Relaxed structures: BaCaCdAsBi

Films of BaCaCdAsBi were cut with (010) or (110) faces. Each has the bulk's composition, and bare surfaces. Indices refer to the conventional cell of the ordered crystal (Cmc21). The in-plane lattice was held at the bulk's, and all atoms relaxed.

The (010) surface of BaCaCdAsBi (Cmc21), 9.3 Å film, relaxed in r2SCAN (VASP):
10
Lattice="7.329 0 0 0 4.6135 0 0 0 19.9465" pbc="T T F"
Ba 0.037 2.307 6.657
Bi 3.563 2.307 6.725
Cd 2.707 0 8.241
As 7.235 0 8.918
Ca 5.098 2.307 9.593
Ca 1.434 2.307 10.354
As 3.571 0 11.029
Cd 6.372 0 11.706
Bi 7.228 2.307 13.221
Ba 3.701 2.307 13.29

The (010) surface of BaCaCdAsBi (Cmc21), 9.3 Å film, relaxed in PBEsol (GPAW):
10
Lattice="7.2219 0 0 0 4.5685 0 0 0 19.9465" pbc="T T F"
Ba 0.041 2.284 6.687
Bi 3.522 2.284 6.767
Cd 2.657 0 8.281
As 7.116 0 8.928
Ca 5.032 2.284 9.609
Ca 1.421 2.284 10.338
As 3.505 0 11.019
Cd 6.268 0 11.665
Bi 7.133 2.284 13.18
Ba 3.652 2.284 13.259

The (110) surface of BaCaCdAsBi (Cmc21), 8.9 Å film, relaxed in r2SCAN (VASP):
20
Lattice="7.329 0 0 0 9.6844 0 0 0 21.6975" pbc="T T F"
Bi 7.256 6.702 6.782
Ca 1.352 9.426 6.932
Ba 3.724 6.406 7.29
As 7.308 1.577 8.546
Cd 2.621 2.152 8.563
Cd 6.259 8.621 8.814
As 3.575 9.276 8.893
Ba 0.045 4.616 9.706
Bi 3.637 4.313 10.06
Ca 5.171 1.585 10.624
Ca 1.506 0.624 11.073
Bi 7.301 7.58 11.637
Ba 3.709 7.278 11.992
As 7.24 2.618 12.805
Cd 2.594 3.272 12.883
Cd 6.285 0.057 13.135
As 3.644 0.632 13.151
Ba 0.059 5.487 14.407
Ca 5.016 2.468 14.766
Bi 3.591 5.191 14.915

The (110) surface of BaCaCdAsBi (Cmc21), 8.9 Å film, relaxed in PBEsol (GPAW):
20
Lattice="7.2219 0 0 0 9.56 0 0 0 21.6975" pbc="T T F"
Bi 7.158 6.593 6.845
Ca 1.34 9.307 6.936
Ba 3.664 6.309 7.35
As 7.176 1.557 8.538
Cd 2.581 2.128 8.572
Cd 6.181 8.506 8.847
As 3.517 9.148 8.916
Ba 0.051 4.541 9.739
Bi 3.591 4.254 10.094
Ca 5.089 1.541 10.636
Ca 1.479 0.64 11.061
Bi 7.202 7.487 11.603
Ba 3.661 7.199 11.958
As 7.128 2.593 12.781
Cd 2.57 3.235 12.851
Cd 6.192 0.053 13.126
As 3.566 0.624 13.159
Ba 0.053 5.431 14.348
Ca 4.951 2.434 14.762
Bi 3.547 5.148 14.853
